Relaxed structures: LiCl

Films of LiCl were cut with (10-10) or (11-20) faces. Each has the bulk's composition, and bare surfaces. The in-plane lattice was held at the bulk's, and all atoms relaxed.

LiCl (P63/mmc), relaxed in HSE06 (VASP):
{"group": "P6_3/mmc", "cell": {"a": 3.574, "c": 6.028}, "sites": [["Cl", "2c", "1/3", "2/3", 0.25], ["Li", "2a", 0, 0, 0]]}

LiCl (P63/mmc), relaxed in r2SCAN (VASP):
{"group": "P6_3/mmc", "cell": {"a": 3.556, "c": 5.997}, "sites": [["Cl", "2c", "1/3", "2/3", 0.25], ["Li", "2a", 0, 0, 0]]}

The (10-10) surface of LiCl (P63/mmc), 12.3 Å film, relaxed in HSE06 (VASP):
16
Lattice="3.574 0 0 0 6.0277 0 0 0 24.259" pbc="T T F"
Cl 0 1.507 6.551
Li 1.787 0.161 7.536
Li 1.787 2.853 7.536
Cl 0 4.521 8.373
Cl 1.787 1.507 9.638
Li 0 3.024 10.568
Li 0 6.017 10.568
Cl 1.787 4.521 11.558
Cl 0 1.507 12.701
Li 1.787 0.011 13.691
Li 1.787 3.003 13.691
Cl 0 4.521 14.621
Cl 1.787 1.507 15.886
Li 0 3.175 16.723
Li 0 5.867 16.723
Cl 1.787 4.521 17.708

The (10-10) surface of LiCl (P63/mmc), 12.3 Å film, relaxed in PBEsol (VASP):
16
Lattice="3.5374 0 0 0 5.9714 0 0 0 24.259" pbc="T T F"
Cl 0 1.493 6.591
Li 1.769 0.151 7.578
Li 1.769 2.834 7.578
Cl 0 4.479 8.42
Cl 1.769 1.493 9.659
Li 0 2.998 10.583
Li 0 5.959 10.583
Cl 1.769 4.479 11.571
Cl 0 1.493 12.688
Li 1.769 0.012 13.676
Li 1.769 2.974 13.676
Cl 0 4.479 14.6
Cl 1.769 1.493 15.839
Li 0 3.137 16.681
Li 0 5.82 16.681
Cl 1.769 4.479 17.668

The (10-10) surface of LiCl (P63/mmc), 12.3 Å film, relaxed in r2SCAN (VASP):
16
Lattice="3.5562 0 0 0 5.9964 0 0 0 24.259" pbc="T T F"
Cl 0 1.499 6.525
Li 1.778 0.156 7.513
Li 1.778 2.843 7.513
Cl 0 4.497 8.368
Cl 1.778 1.499 9.619
Li 0 3 10.557
Li 0 5.995 10.557
Cl 1.778 4.497 11.558
Cl 0 1.499 12.701
Li 1.778 0.002 13.702
Li 1.778 2.997 13.702
Cl 0 4.497 14.64
Cl 1.778 1.499 15.891
Li 0 3.154 16.746
Li 0 5.841 16.746
Cl 1.778 4.497 17.734

The (11-20) surface of LiCl (P63/mmc), 10.6 Å film, relaxed in HSE06 (VASP):
24
Lattice="6.0277 0 0 0 6.1903 0 0 0 21.8642" pbc="T T F"
Cl 4.521 1.546 5.54
Cl 1.507 4.644 5.54
Li 0 0 6.536
Li 3.014 0 6.536
Li 0 3.095 6.529
Li 3.014 3.095 6.529
Cl 1.507 1.55 7.507
Cl 4.521 4.641 7.507
Cl 4.521 1.547 9.953
Cl 1.507 4.643 9.953
Li 0 0 10.932
Li 3.014 0 10.932
Li 0 3.095 10.932
Li 3.014 3.095 10.932
Cl 1.507 1.548 11.911
Cl 4.521 4.642 11.911
Cl 4.521 1.546 14.357
Cl 1.507 4.645 14.357
Li 0 0 15.335
Li 3.014 0 15.335
Li 0 3.095 15.328
Li 3.014 3.095 15.328
Cl 1.507 1.549 16.324
Cl 4.521 4.641 16.324

The (11-20) surface of LiCl (P63/mmc), 10.6 Å film, relaxed in PBEsol (VASP):
24
Lattice="5.9714 0 0 0 6.127 0 0 0 21.8642" pbc="T T F"
Cl 4.479 1.532 5.759
Cl 1.493 4.595 5.759
Li 0 0 6.776
Li 2.986 0 6.776
Li 0 3.064 6.777
Li 2.986 3.064 6.777
Cl 1.493 1.531 7.777
Cl 4.479 4.596 7.777
Cl 4.479 1.532 9.922
Cl 1.493 4.595 9.922
Li 0 0 10.931
Li 2.986 0 10.931
Li 0 3.064 10.933
Li 2.986 3.064 10.933
Cl 1.493 1.531 11.942
Cl 4.479 4.596 11.942
Cl 4.479 1.532 14.087
Cl 1.493 4.595 14.087
Li 0 0 15.087
Li 2.986 0 15.087
Li 0 3.064 15.088
Li 2.986 3.064 15.088
Cl 1.493 1.532 16.105
Cl 4.479 4.595 16.105

The (11-20) surface of LiCl (P63/mmc), 10.6 Å film, relaxed in r2SCAN (VASP):
24
Lattice="5.9964 0 0 0 6.1596 0 0 0 21.8642" pbc="T T F"
Cl 4.497 1.534 5.704
Cl 1.499 4.626 5.704
Li 0 0 6.725
Li 2.998 0 6.725
Li 0 3.08 6.702
Li 2.998 3.08 6.702
Cl 1.499 1.547 7.709
Cl 4.497 4.613 7.709
Cl 4.497 1.532 9.932
Cl 1.499 4.627 9.932
Li 0 0 10.944
Li 2.998 0 10.944
Li 0 3.08 10.92
Li 2.998 3.08 10.92
Cl 1.499 1.548 11.932
Cl 4.497 4.612 11.932
Cl 4.497 1.533 14.155
Cl 1.499 4.626 14.155
Li 0 3.08 15.139
Li 2.998 3.08 15.139
Li 0 0 15.162
Li 2.998 0 15.162
Cl 1.499 1.546 16.16
Cl 4.497 4.613 16.16
